Relaxed structures: MgZnO2

Biaxial strain was applied to MgZnO2 in the (100) plane. Positive strain is tensile. Indices refer to the conventional cell of the ordered crystal (P4/mmm). On the cubic axes of the simpler crystal in which Mg and Zn aren't told apart, (100) is of the type {110}. The atoms and the rest of the lattice relaxed, so that the only stress is the imposed one.

MgZnO2 (P4/mmm), -0.75% biaxial strain in the (100) plane, relaxed in PBE (VASP):
{"group": "Pmmm", "cell": {"a": 3.017, "b": 3.055, "c": 4.258}, "sites": [["Mg", "1h", 0.5, 0.5, 0.5], ["O", "1c", 0, 0, 0.5], ["O", "1f", 0.5, 0.5, 0], ["Zn", "1a", 0, 0, 0]]}

MgZnO2 (P4/mmm), -1.5% biaxial strain in the (100) plane, relaxed in PBE (VASP):
{"group": "Pmmm", "cell": {"a": 2.995, "b": 3.071, "c": 4.226}, "sites": [["Mg", "1h", 0.5, 0.5, 0.5], ["O", "1c", 0, 0, 0.5], ["O", "1f", 0.5, 0.5, 0], ["Zn", "1a", 0, 0, 0]]}

MgZnO2 (P4/mmm), -2.25% biaxial strain in the (100) plane, relaxed in PBE (VASP):
{"group": "Pmmm", "cell": {"a": 2.972, "b": 3.088, "c": 4.193}, "sites": [["Mg", "1h", 0.5, 0.5, 0.5], ["O", "1c", 0, 0, 0.5], ["O", "1f", 0.5, 0.5, 0], ["Zn", "1a", 0, 0, 0]]}

MgZnO2 (P4/mmm), -2.25% biaxial strain in the (100) plane, other dimensions held, relaxed in PBE (VASP):
{"group": "Pmmm", "cell": {"a": 2.972, "b": 3.04, "c": 4.193}, "sites": [["Mg", "1h", 0.5, 0.5, 0.5], ["O", "1c", 0, 0, 0.5], ["O", "1f", 0.5, 0.5, 0], ["Zn", "1a", 0, 0, 0]]}
